Relaxed structures: Ag4CuNiSn2

Biaxial strain was applied to Ag4CuNiSn2 in the (010) plane. Positive strain is tensile. Indices refer to the conventional cell of the ordered crystal (Pm). The atoms and the rest of the lattice relaxed, so that the only stress is the imposed one.

Ag4CuNiSn2 (Pm), -1.2% biaxial strain in the (010) plane, relaxed in PBEsol (VASP):
{"group": "Pm", "cell": {"a": 4.895, "b": 4.606, "c": 5.786, "beta": 90.62}, "sites": [["Ag", "1a", 0.6783, 0, 0.4952], ["Ag", "1b", 0.3199, 0.5, 0.0074], ["Ag", "1b", 0.8362, 0.5, 0.2493], ["Ag", "1b", 0.8368, 0.5, 0.7523], ["Cu", "1a", 0.1652, 0, 0.251], ["Ni", "1a", 0.179, 0, 0.7459], ["Sn", "1a", 0.669, 0, 0.9886], ["Sn", "1b", 0.3157, 0.5, 0.5102]]}

Ag4CuNiSn2 (Pm), -2.4% biaxial strain in the (010) plane, relaxed in PBEsol (VASP):
{"group": "Pm", "cell": {"a": 4.836, "b": 4.669, "c": 5.716, "beta": 90.62}, "sites": [["Ag", "1a", 0.6784, 0, 0.4944], ["Ag", "1b", 0.3204, 0.5, 0.007], ["Ag", "1b", 0.8341, 0.5, 0.7523], ["Ag", "1b", 0.8343, 0.5, 0.2501], ["Cu", "1a", 0.1667, 0, 0.2494], ["Ni", "1a", 0.1786, 0, 0.7484], ["Sn", "1a", 0.6715, 0, 0.9886], ["Sn", "1b", 0.3162, 0.5, 0.5099]]}

Ag4CuNiSn2 (Pm), -3.6% biaxial strain in the (010) plane, relaxed in PBEsol (VASP) (doubtful):
{"group": "Pm", "cell": {"a": 4.776, "b": 4.739, "c": 5.645, "beta": 90.62}, "sites": [["Ag", "1a", 0.6797, 0, 0.4936], ["Ag", "1b", 0.3196, 0.5, 0.0065], ["Ag", "1b", 0.8307, 0.5, 0.7525], ["Ag", "1b", 0.8311, 0.5, 0.2509], ["Cu", "1a", 0.1693, 0, 0.2486], ["Ni", "1a", 0.1794, 0, 0.7498], ["Sn", "1a", 0.6745, 0, 0.9886], ["Sn", "1b", 0.3157, 0.5, 0.5096]]}

Ag4CuNiSn2 (Pm), -3.6% biaxial strain in the (010) plane, other dimensions held, relaxed in PBEsol (VASP):
{"group": "Pm", "cell": {"a": 4.776, "b": 4.547, "c": 5.645, "beta": 90.62}, "sites": [["Ag", "1a", 0.6765, 0, 0.4948], ["Ag", "1b", 0.3211, 0.5, 0.0068], ["Ag", "1b", 0.8349, 0.5, 0.752], ["Ag", "1b", 0.8354, 0.5, 0.2497], ["Cu", "1a", 0.167, 0, 0.25], ["Ni", "1a", 0.1775, 0, 0.7478], ["Sn", "1a", 0.671, 0, 0.9895], ["Sn", "1b", 0.3167, 0.5, 0.5094]]}
